Magnetic moments of NdCrB4 (Pbam)

The starting structure is Materials Project mp-1190818.

VASP relaxed the atoms and the lattice in PBE, with PBE PAW potentials (B, Cr_pv, Nd_3), a 520 eV cutoff, Gaussian smearing of 0.1 eV and 5×2×8 k-points along the computed cell's own vectors. The spins are collinear and spin–orbit coupling is left out, so no moment has an orbital part. An atom's moment is the part within a sphere round it, so the atoms' moments needn't add up to the cell's. In a test, such moments on V to Ni lay typically 0.2 to 0.4 μB from measured ordered moments. In a test, a search of spin orders like the one below ended with antiparallel spins for three in four known antiferromagnets, and with parallel ones for seven in eight ferromagnets.

Computing times, on virtual CPUs of a shared server
Method | k-points | Work | Runs | Total CPU time
PBE (VASP) | 5×2×8 | 1 cell of 24 atoms, relaxed | 7 | 8.4 h
A total includes any relaxation, mostly from another method's geometry, and further runs for band edges, spin states, other properties or references, whose cells and meshes can differ.

The 4f electrons of Nd are frozen in the core, as in Nd³⁺, so no computed moment includes theirs. By Hund's rules the free ion has 3.27 μB, from spin and orbit together, and a crystal's field can lower that. The PBE formation energy is against the pure elements, each relaxed by the same method, and has no fitted corrections. In a test on known compounds, such values lay typically 0.05 eV per atom from measured enthalpies, and over 0.18 in one case of ten. It doesn't show whether the crystal is stable against other compounds.

The crystal is orthorhombic (Pbam). Its 24-atom cell in POSCAR format:
NdCrB4
1.0
6.0412 0 0
0 11.6836 0
0 0 3.5461
B Cr Nd
16 4 4
Direct
0.776 0.1822 0.5
0.224 0.8178 0.5
0.276 0.3178 0.5
0.724 0.6822 0.5
0.8584 0.033 0.5
0.1416 0.967 0.5
0.3584 0.467 0.5
0.6416 0.533 0.5
0.8884 0.4545 0.5
0.1116 0.5455 0.5
0.3884 0.0455 0.5
0.6116 0.9545 0.5
0.9752 0.3114 0.5
0.0248 0.6886 0.5
0.4752 0.1886 0.5
0.5248 0.8114 0.5
0.6214 0.0797 0
0.3786 0.9203 0
0.1214 0.4203 0
0.8786 0.5797 0
0.6222 0.3487 0
0.3778 0.6513 0
0.1222 0.1513 0
0.8778 0.8487 0

Spin moments in μB, without the 4f electrons of Nd, in the same order of atoms:
PBE: −0.02 0.02 0.02 −0.02 −0.02 0.02 0.02 −0.02 0.00 0.00 0.00 0.00 0.02 −0.02 −0.02 0.02 1.18 −1.18 −1.18 1.18 0.00 0.00 0.00 0.00

Property | Method and value
Net spin moment of the 24-atom cell, without the 4f electrons of Nd | PBE gives 0.00 μB
Formation energy | PBE gives −0.534 eV/atom
Volume | PBE gives 10.43 Å³ per atom

In PBE the state given has antiparallel spins that cancel, and no gap or one of under 0.1 eV. Its spins started with sizes of 3 μB on Cr. The crystal was first relaxed from a start with parallel spins, and two other patterns of signs were then tried at that geometry. The lower lay 44 meV per atom of Cr below the first state, so it was relaxed in its turn and is the one given. The first had no atom with a moment of 0.1 μB or more, with a net moment of 0.00 μB for this cell. An order that wasn't tried may lie lower. The relaxation kept the symmetry of the atoms and their starting spins. Any distortions of under 0.02 Å were then averaged out.